SnPb2Mg3Se6 (C2/m)

SnPb2Mg3Se6 was modelled from PbZnSe2 (R-3m; itself made from PbTe by substitution) by replacing Zn by Mg, then replacing 33.3% of the Pb by Sn in an ordered pattern.

Method
Structure relaxed by PBE in the program VASP. Also run on that structure: the hybrid PBE0 (VASP). Relaxed separately: the machine-learned potential PET-OMat-S.

Computing times, on virtual CPUs of a shared server
Method | k-points | One run
PBE (VASP) | 4×4×4 | not given
GLLB-SC (GPAW) | 4×4×4 | 2 min on 2 CPUs
PBE0 (VASP) | 2×2×2 | not given
PET-OMat-S | n/a | under 1 s on 1 CPU
One run is the wall time to compute the 12-atom cell from scratch, at fixed geometry with those k-points, plus any analysis of its bands, orbitals and charges, which differs between methods.

Spin-orbit coupling is left out of the properties listed below, though the crystal holds Pb.

Structure
{"space_group": "C2/m (No. 12)", "abc_angstrom": [7.136, 12.36, 7.244], "angles": [90, 109.17, 90], "sites": [["Mg", "4h", 0, 0.1671, 0.5], ["Mg", "2d", 0, 0.5, 0.5], ["Se", "4i", 0.2358, 0, 0.7183], ["Se", "8j", 0.2596, 0.1648, 0.2838], ["Sn", "2a", 0, 0, 0], ["Pb", "4g", 0, 0.3336, 0]]}

Mg has 6 Se at 2.79 to 2.83 Å; Sn has 6 Se at 3.04 to 3.05 Å; Pb has 6 Se at 3.07 to 3.08 Å.

Stability
At 0 K, PBE finds no imaginary vibration at the zone centre.

Properties
Property | PBE | PBE0 | PET-OMat-S
Band gap (eV) | 0.66 | 1.81 | n/a
Formation energy (eV/atom) | −0.839 | n/a | −0.840
Volume per atom (Å³) | 25.15 | n/a | 25.10
Bulk modulus (GPa) | 54 | n/a | 54
Harmonic-mean hole mass (m_e) | 0.24 | n/a | n/a
Shear modulus (GPa) | 28 | n/a | 28

In PBE the gap is indirect; the valence edge is mainly Se p.